Relaxed structures: In2AlPSb2

Biaxial strain was applied to In2AlPSb2 in the (001) plane. Positive strain is tensile. Indices refer to the conventional cell of the ordered crystal (Cm). The atoms and the rest of the lattice relaxed, so that the only stress is the imposed one.

In2AlPSb2 (Cm), relaxed in PBE (VASP):
{"group": "Cm", "cell": {"a": 14.609, "b": 4.404, "c": 12.489, "beta": 114.66}, "sites": [["Al", "2a", 0.3372, 0, 0.1382], ["Al", "2a", 0.4848, 0.5, 0.9916], ["In", "2a", 0.0016, 0, 0.4959], ["In", "2a", 0.1611, 0.5, 0.8627], ["In", "2a", 0.1726, 0.5, 0.3203], ["In", "2a", 0.3464, 0, 0.6952], ["P", "2a", 0.3415, 0.5, 0.0432], ["P", "2a", 0.4964, 0, 0.9011], ["Sb", "2a", 0.1638, 0, 0.7236], ["Sb", "2a", 0.1687, 0, 0.1773], ["Sb", "2a", 0.3332, 0.5, 0.549], ["Sb", "2a", 0.4926, 0, 0.3519]]}

In2AlPSb2 (Cm), -0.8% biaxial strain in the (001) plane, relaxed in PBE (VASP):
{"group": "Cm", "cell": {"a": 14.493, "b": 4.369, "c": 12.569, "beta": 114.57}, "sites": [["Al", "2a", 0.3372, 0, 0.1383], ["Al", "2a", 0.4851, 0.5, 0.9916], ["In", "2a", 0.002, 0, 0.4961], ["In", "2a", 0.1617, 0.5, 0.8627], ["In", "2a", 0.1727, 0.5, 0.3209], ["In", "2a", 0.3471, 0, 0.6954], ["P", "2a", 0.3415, 0.5, 0.0432], ["P", "2a", 0.4964, 0, 0.9007], ["Sb", "2a", 0.1635, 0, 0.7231], ["Sb", "2a", 0.1684, 0, 0.1778], ["Sb", "2a", 0.3327, 0.5, 0.5486], ["Sb", "2a", 0.4917, 0, 0.3516]]}

In2AlPSb2 (Cm), +0.8% biaxial strain in the (001) plane, relaxed in PBE (VASP):
{"group": "Cm", "cell": {"a": 14.726, "b": 4.44, "c": 12.41, "beta": 114.76}, "sites": [["Al", "2a", 0.3372, 0, 0.1379], ["Al", "2a", 0.4846, 0.5, 0.9918], ["In", "2a", 0.0012, 0, 0.4956], ["In", "2a", 0.1605, 0.5, 0.8626], ["In", "2a", 0.1724, 0.5, 0.3198], ["In", "2a", 0.3458, 0, 0.6951], ["P", "2a", 0.3416, 0.5, 0.0431], ["P", "2a", 0.4965, 0, 0.9017], ["Sb", "2a", 0.1641, 0, 0.724], ["Sb", "2a", 0.169, 0, 0.1771], ["Sb", "2a", 0.3338, 0.5, 0.5492], ["Sb", "2a", 0.4934, 0, 0.3521]]}

In2AlPSb2 (Cm), +1.6% biaxial strain in the (001) plane, relaxed in PBE (VASP):
{"group": "Cm", "cell": {"a": 14.843, "b": 4.475, "c": 12.33, "beta": 114.86}, "sites": [["Al", "2a", 0.3372, 0, 0.1377], ["Al", "2a", 0.4844, 0.5, 0.9919], ["In", "2a", 0.0009, 0, 0.4954], ["In", "2a", 0.16, 0.5, 0.8626], ["In", "2a", 0.1721, 0.5, 0.3192], ["In", "2a", 0.3452, 0, 0.695], ["P", "2a", 0.3416, 0.5, 0.043], ["P", "2a", 0.4965, 0, 0.9022], ["Sb", "2a", 0.1644, 0, 0.7245], ["Sb", "2a", 0.1693, 0, 0.1767], ["Sb", "2a", 0.3342, 0.5, 0.5494], ["Sb", "2a", 0.4941, 0, 0.3523]]}

In2AlPSb2 (Cm), +1.6% biaxial strain in the (001) plane, other dimensions held, relaxed in PBE (VASP):
{"group": "Cm", "cell": {"a": 14.843, "b": 4.475, "c": 12.524, "beta": 115.01}, "sites": [["Al", "2a", 0.3372, 0, 0.1384], ["Al", "2a", 0.4847, 0.5, 0.9918], ["In", "2a", 0.0008, 0, 0.4955], ["In", "2a", 0.1606, 0.5, 0.8619], ["In", "2a", 0.172, 0.5, 0.3197], ["In", "2a", 0.3456, 0, 0.6946], ["P", "2a", 0.3417, 0.5, 0.0432], ["P", "2a", 0.4965, 0, 0.9011], ["Sb", "2a", 0.1643, 0, 0.724], ["Sb", "2a", 0.1691, 0, 0.1777], ["Sb", "2a", 0.3339, 0.5, 0.5493], ["Sb", "2a", 0.4936, 0, 0.3527]]}
